SrGd2Rh8B6 (Fmmm)

The starting structure is that of Sr3Rh8B6 (Fmmm), with the Sr on one of its sites replaced by Gd.

Method
VASP relaxed the atoms and the lattice in PBE+U, with PBE PAW potentials (B, Sr_sv, Rh_pv, Gd), a 520 eV cutoff, Gaussian smearing of 0.1 eV, U = 6 eV on Gd f and 6×6×6 k-points along the computed cell's own vectors. The spins are collinear and spin–orbit coupling is left out, so no moment has an orbital part. An atom's moment is the part within a sphere round it, so the atoms' moments needn't add up to the cell's. In a test, a search of spin orders like the one below ended with antiparallel spins for three in four known antiferromagnets, and with parallel ones for seven in eight ferromagnets.

Computing times, on virtual CPUs of a shared server
Method | k-points | Work | Runs | Total CPU time
PBE+U (VASP) | 6×6×6 | 1 cell of 17 atoms, relaxed | 3 | 5.5 h
A total includes any relaxation, mostly from another method's geometry, and further runs for band edges, spin states, other properties or references, whose cells and meshes can differ.

The PBE+U formation energy is against the pure elements, each relaxed by the same method, and has no fitted corrections. In a test on known compounds, such values lay typically 0.05 eV per atom from measured enthalpies, and over 0.18 in one case of ten. It doesn't show whether the crystal is stable against other compounds.

Structure
The crystal is orthorhombic (Fmmm). Its 17-atom cell in extended XYZ format, in Å:
17
Lattice="5.5371 0 0 -2.7686 -4.9114 0 -2.7686 0 -8.6256" pbc="T T T"
B 2.769 -1.538 -5.648
B -2.769 -3.374 -2.978
B 0 -1.657 0
B 0 -3.374 -5.648
B 0 -1.538 -2.978
B 2.769 -3.254 0
Sr 2.769 0 0
Rh -1.384 -2.456 -7.14
Rh 2.769 0 -7.114
Rh 1.384 -2.456 -7.14
Rh 1.384 -2.456 -4.313
Rh -1.384 -2.456 -1.486
Rh 1.384 -2.456 -1.486
Rh -1.384 -2.456 -4.313
Rh 0 0 -1.511
Gd 0 0 -5.488
Gd 2.769 0 -3.138

Spin moments in μB, in the same order of atoms:
PBE+U: −0.01 −0.01 0.00 −0.01 −0.01 0.00 0.01 −0.04 −0.03 −0.04 −0.02 −0.04 −0.04 −0.02 −0.03 6.93 6.93

Results
Property | Method and value
Net spin moment of the 17-atom cell | PBE+U gives 14.27 μB
Formation energy | PBE+U gives −0.638 eV/atom
Volume | PBE+U gives 13.80 Å³ per atom

In PBE+U the state given has parallel spins, and no gap or one of under 0.1 eV. Its spins started with sizes of 7 μB on Gd. The crystal was first relaxed from a start with parallel spins, and one other pattern of signs was then tried at that geometry. The first state is the one given. The other had antiparallel spins that cancel, and lay 15 meV per atom of Gd above it. An order that wasn't tried may lie lower. The relaxation kept the symmetry of the atoms and their starting spins. Any distortions of under 0.02 Å were then averaged out.